RbNaCd2P2 (P4mm)

This crystal was modelled from RbNaMg2P2 (P4mm) by replacing Mg by Cd.

The geometry is from r2SCAN (our DFT code, 500 eV cutoff) under symmetry constraints. Single-point runs followed with the hybrid HSE06 (our DFT code). Values from PBEsol (our DFT code) and the machine-learned potential PET-MAD-S 1.6 follow a separate relaxation.

Computing times, on virtual CPUs of a shared AMD EPYC server
Method | k-points | One run
r2SCAN (our DFT code) | 6×6×4 | 47 s on 1 CPU
PBEsol (our DFT code) | 6×6×4 | 21 s on 1 CPU
r2SCAN+D4 (our DFT code) | 6×6×4 | 23 s on 1 CPU
MS1 (VASP) | 6×6×4 | not given
DD-RSH-CAM (VASP) | 4×4×2 | not given
HSE06 (our DFT code) | 4×4×2 | 42 s on 1 CPU
PET-MAD-S 1.6 | n/a | under 1 s on 1 CPU
One run is the wall time to compute the 6-atom cell from scratch, at fixed geometry with those k-points, plus any analysis of its bands, orbitals and charges, which differs between methods. One run of DD-RSH-CAM (VASP) leaves out the run for its permittivity.

The formation energy's elemental references include orthorhombic P.

Property | r2SCAN | HSE06 | PBEsol | PET-MAD-S 1.6
Band gap (eV) | 0.62 | 0.83 | 0.19 | n/a
Formation energy (eV/atom) | −0.411 | n/a | −0.302 | −0.419
Volume per atom (Å³) | 26.16 | n/a | 25.20 | 25.97
Bulk modulus (GPa) | n/a | n/a | 27 | 26
Harmonic-mean electron mass (m_e) | 0.113 | n/a | n/a | n/a
Shear modulus (GPa) | n/a | n/a | 15 | 15
Debye temperature from elasticity (K) | n/a | n/a | 210 | 209
Highest TO phonon at Γ (cm⁻¹) | 258 | n/a | 257 | 255

In r2SCAN the gap is nearly direct; the valence edge is mainly P p.

At 0 K, r2SCAN finds no imaginary vibration at the zone centre.

The crystal is tetragonal (P4mm). Its primitive cell in extended XYZ format, in Å:
6
Lattice="4.3923 0 0 0 4.3923 0 0 0 8.1347" pbc="T T T"
Na 2.196 2.196 2.675
Cd 2.196 0 5.066
Cd 0 2.196 5.066
P 0 0 3.394
P 2.196 2.196 6.603
Rb 0 0 8.08